Relaxed structures: CrPtS4

In CrPtS4, every Cr atom was replaced by Ti or V. Each began in the structure of CrPtS4, and the atoms and the lattice relaxed within its symmetry.

TiPtS4 (P2/m), held on the lattice of CrPtS4, relaxed in rev-vdW-DF2 (VASP):
{"group": "P2/m", "cell": {"a": 5.005, "b": 3.497, "c": 5.993, "beta": 90.42}, "sites": [["Pt", "1d", 0.5, 0, 0], ["S", "2m", 0.2248, 0, 0.3326], ["S", "2n", 0.2365, 0.5, 0.8363], ["Ti", "1h", 0.5, 0.5, 0.5]]}
